Relaxed structures: HfPt4Se10

One point defect at a time was put into HfPt4Se10: Se vacancy (site 2 of 5); Pt interstitial. The perfect cell has 45 atoms. Its lattice was held, and the atoms relaxed.

A neutral Se vacancy (site 2 of 5) in HfPt4Se10 (P-3m1), 45-atom cell, relaxed in r2SCAN+D3(BJ):
{"group": "P31m", "cell": {"a": 6.455, "c": 27.394}, "sites": [["Hf", "3c", 0, 0.6666, 0.5014], ["Pt", "3c", 0, 0.6657, 0.0917], ["Pt", "3c", 0, 0.6661, 0.717], ["Pt", "3c", 0, 0.6666, 0.2854], ["Pt", "3c", 0, 0.6705, 0.9034], ["Se", "1a", 0, 0, 0.1385], ["Se", "1a", 0, 0, 0.333], ["Se", "1a", 0, 0, 0.5589], ["Se", "1a", 0, 0, 0.765], ["Se", "2b", "1/3", "2/3", 0.1392], ["Se", "2b", "1/3", "2/3", 0.3331], ["Se", "2b", "1/3", "2/3", 0.5588], ["Se", "2b", "1/3", "2/3", 0.7638], ["Se", "2b", "1/3", "2/3", 0.951], ["Se", "3c", 0, 0.3246, 0.8585], ["Se", "3c", 0, 0.3305, 0.044], ["Se", "3c", 0, 0.3331, 0.6693], ["Se", "3c", 0, 0.3332, 0.2382], ["Se", "3c", 0, 0.3333, 0.4441]]}

A neutral Se vacancy (site 2 of 5) in HfPt4Se10 (P-3m1), 45-atom cell, relaxed in rVV10:
{"group": "P31m", "cell": {"a": 6.599, "c": 27.17}, "sites": [["Hf", "3c", 0, 0.6665, 0.5009], ["Pt", "3c", 0, 0.6654, 0.0934], ["Pt", "3c", 0, 0.6658, 0.715], ["Pt", "3c", 0, 0.6666, 0.286], ["Pt", "3c", 0, 0.6708, 0.904], ["Se", "1a", 0, 0, 0.1413], ["Se", "1a", 0, 0, 0.3349], ["Se", "1a", 0, 0, 0.5595], ["Se", "1a", 0, 0, 0.7647], ["Se", "2b", "1/3", "2/3", 0.1422], ["Se", "2b", "1/3", "2/3", 0.335], ["Se", "2b", "1/3", "2/3", 0.5594], ["Se", "2b", "1/3", "2/3", 0.7632], ["Se", "2b", "1/3", "2/3", 0.9527], ["Se", "3c", 0, 0.3223, 0.8575], ["Se", "3c", 0, 0.3307, 0.0442], ["Se", "3c", 0, 0.3326, 0.6662], ["Se", "3c", 0, 0.3332, 0.4426], ["Se", "3c", 0, 0.3333, 0.2375]]}

A neutral Pt interstitial in HfPt4Se10 (P-3m1), 45-atom cell, relaxed in r2SCAN+D3(BJ):
{"group": "P31m", "cell": {"a": 6.455, "c": 27.394}, "sites": [["Hf", "3c", 0, 0.3233, 0.4965], ["Pt", "1a", 0, 0, 0.5729], ["Pt", "3c", 0, 0.3333, 0.2843], ["Pt", "3c", 0, 0.3334, 0.094], ["Pt", "3c", 0, 0.3335, 0.9036], ["Pt", "3c", 0, 0.335, 0.7129], ["Se", "1a", 0, 0, 0.0467], ["Se", "1a", 0, 0, 0.2373], ["Se", "1a", 0, 0, 0.4365], ["Se", "1a", 0, 0, 0.6659], ["Se", "1a", 0, 0, 0.8562], ["Se", "2b", "1/3", "2/3", 0.0467], ["Se", "2b", "1/3", "2/3", 0.2373], ["Se", "2b", "1/3", "2/3", 0.4401], ["Se", "2b", "1/3", "2/3", 0.6652], ["Se", "2b", "1/3", "2/3", 0.8563], ["Se", "3c", 0, 0.6317, 0.5555], ["Se", "3c", 0, 0.6664, 0.3319], ["Se", "3c", 0, 0.6667, 0.1413], ["Se", "3c", 0, 0.6667, 0.951], ["Se", "3c", 0, 0.667, 0.7601]]}

A neutral Pt interstitial in HfPt4Se10 (P-3m1), 45-atom cell, relaxed in rVV10:
{"group": "P31m", "cell": {"a": 6.599, "c": 27.17}, "sites": [["Hf", "3c", 0, 0.3225, 0.4948], ["Pt", "1a", 0, 0, 0.5704], ["Pt", "3c", 0, 0.3332, 0.2839], ["Pt", "3c", 0, 0.3334, 0.0942], ["Pt", "3c", 0, 0.3336, 0.9044], ["Pt", "3c", 0, 0.3355, 0.7142], ["Se", "1a", 0, 0, 0.0455], ["Se", "1a", 0, 0, 0.2355], ["Se", "1a", 0, 0, 0.4332], ["Se", "1a", 0, 0, 0.6665], ["Se", "1a", 0, 0, 0.8556], ["Se", "2b", "1/3", "2/3", 0.0455], ["Se", "2b", "1/3", "2/3", 0.2355], ["Se", "2b", "1/3", "2/3", 0.4376], ["Se", "2b", "1/3", "2/3", 0.665], ["Se", "2b", "1/3", "2/3", 0.8557], ["Se", "3c", 0, 0.6288, 0.5556], ["Se", "3c", 0, 0.6662, 0.3327], ["Se", "3c", 0, 0.6667, 0.1428], ["Se", "3c", 0, 0.6669, 0.9531], ["Se", "3c", 0, 0.6673, 0.7628]]}
